Relaxed structures: TiWO5

A uniaxial stress strained TiWO5 along [001]. Positive strain is tensile. Indices refer to the conventional cell of the ordered crystal (Amm2). The atoms and the rest of the lattice relaxed, so that the only stress is the imposed one.

TiWO5 (Amm2), unstable to distortion according to a learned potential, relaxed in PBE:
{"group": "Amm2", "cell": {"a": 3.78, "b": 3.814, "c": 12.844}, "sites": [["O", "2a", 0, 0, 0.0078], ["O", "2a", 0, 0, 0.3069], ["O", "2a", 0, 0, 0.6716], ["O", "2b", 0.5, 0, 0.1528], ["O", "2b", 0.5, 0, 0.8564], ["Ti", "2a", 0, 0, 0.8557], ["W", "2a", 0, 0, 0.1489]]}

TiWO5 (Amm2), +1.5% uniaxial strain along [001], relaxed in PBE:
{"group": "Amm2", "cell": {"a": 3.778, "b": 3.79, "c": 13.036}, "sites": [["O", "2a", 0, 0, 0.0085], ["O", "2a", 0, 0, 0.3052], ["O", "2a", 0, 0, 0.6718], ["O", "2b", 0.5, 0, 0.1521], ["O", "2b", 0.5, 0, 0.8592], ["Ti", "2a", 0, 0, 0.8559], ["W", "2a", 0, 0, 0.1472]]}

TiWO5 (Amm2), +3% uniaxial strain along [001], relaxed in PBE:
{"group": "Amm2", "cell": {"a": 3.774, "b": 3.767, "c": 13.229}, "sites": [["O", "2a", 0, 0, 0.328], ["O", "2a", 0, 0, 0.6961], ["O", "2a", 0, 0, 0.9908], ["O", "2b", 0.5, 0, 0.138], ["O", "2b", 0.5, 0, 0.8485], ["Ti", "2a", 0, 0, 0.1442], ["W", "2a", 0, 0, 0.8545]]}

TiWO5 (Amm2), +4.5% uniaxial strain along [001], relaxed in PBE:
{"group": "Amm2", "cell": {"a": 3.77, "b": 3.745, "c": 13.421}, "sites": [["O", "2a", 0, 0, 0.3277], ["O", "2a", 0, 0, 0.6971], ["O", "2a", 0, 0, 0.99], ["O", "2b", 0.5, 0, 0.1355], ["O", "2b", 0.5, 0, 0.849], ["Ti", "2a", 0, 0, 0.1445], ["W", "2a", 0, 0, 0.8562]]}

TiWO5 (Amm2), +4.5% uniaxial strain along [001], other dimensions held, relaxed in PBE:
{"group": "Amm2", "cell": {"a": 3.78, "b": 3.814, "c": 13.421}, "sites": [["O", "2a", 0, 0, 0.0108], ["O", "2a", 0, 0, 0.3032], ["O", "2a", 0, 0, 0.6713], ["O", "2b", 0.5, 0, 0.1521], ["O", "2b", 0.5, 0, 0.8628], ["Ti", "2a", 0, 0, 0.8547], ["W", "2a", 0, 0, 0.1451]]}
